Relaxed structures: NiCuSe2S2

Films of NiCuSe2S2 with (110) faces were cut to different thicknesses. Each has the bulk's composition, and bare surfaces. Indices refer to the conventional cell of the ordered crystal (P2/m). The in-plane lattice was held at the bulk's, and all atoms relaxed.

The (110) surface of NiCuSe2S2 (P2/m), 5.8 Å film, relaxed in PBEsol (Quantum ESPRESSO):
12
Lattice="5.7397 0.0014 0 -0.0558 6.0061 0 0 0 17.0972" pbc="T T F"
Se 4.971 5.886 6.446
S 3.546 3.068 6.672
Ni 5.592 3.754 7.296
Cu 3.041 0.88 7.378
S 2.079 4.406 7.446
Se 0.645 1.529 7.494
Se 4.982 3.888 9.604
S 3.547 1.01 9.651
Cu 2.585 4.537 9.719
Ni 0.035 1.663 9.802
S 2.081 2.349 10.426
Se 0.6 5.537 10.651
